ScTaInC (P3m1)

ScTaInC was derived from ScTaInC (P-6m2; itself made from Ti2GaC by substitution) by rearranging the Sc and Ta atoms into a pattern of space group P3m1.

How was it computed?
PBE: plane-wave DFT (VASP), gave the structure
PET-MAD-S 1.6: machine-learned potential, relaxed for itself

Computing times, on virtual CPUs of a shared server
Method | k-points | One run
PBE (VASP) | 12×12×1 | 5.7 min on 8 CPUs
SCAN (VASP) | 12×12×1 | 29 min on 8 CPUs
PET-MAD-S 1.6 | n/a | under 1 s on 1 CPU
One run is the wall time to compute the 16-atom cell from scratch, at fixed geometry with those k-points, plus any analysis of its bands, orbitals and charges, which differs between methods.

The density of states is a broadened average over interpolated bands, and can be 20% or more from the value at the Fermi level itself. The formation energy's elemental references include diamond-cubic C.

Where are the atoms?
The crystal is trigonal (P3m1). Its primitive cell in extended XYZ format, in Å:
16
Lattice="3.2516 0 0 -1.6258 2.8159 0 0 0 29.6478" pbc="T T T"
C 0 0 3.682
C 0 0 18.472
C 0 0 11.076
C 0 0 25.903
Sc 0 1.877 12.373
Sc 0 1.877 2.444
Sc 1.626 0.939 4.926
Sc 1.626 0.939 19.769
Ta 0 1.877 27.064
Ta 0 1.877 17.359
Ta 1.626 0.939 9.962
Ta 1.626 0.939 24.741
In 0 1.877 7.512
In 0 1.877 22.305
In 1.626 0.939 29.506
In 1.626 0.939 14.913

What is known of its stability?
At 0 K, PET-MAD-S 1.6 finds no imaginary vibration in a supercell of 64 atoms. In PBE another ordering, of space group P-6m2, lies 37 meV/atom lower.

What does the calculation predict?
Property | Method and value
Formation energy (eV/atom) | PBE gives −0.538, PET-MAD-S 1.6 gives −0.636
Volume per atom (Å³) | PBE gives 16.97, PET-MAD-S 1.6 gives 16.70
Bulk modulus (GPa) | PET-MAD-S 1.6 gives 108
Density of states within 0.4 eV of E_F (states/eV per atom) | PBE gives 0.37

It has no band gap in PBE, and the states at the Fermi level are mainly Ta d and Sc d.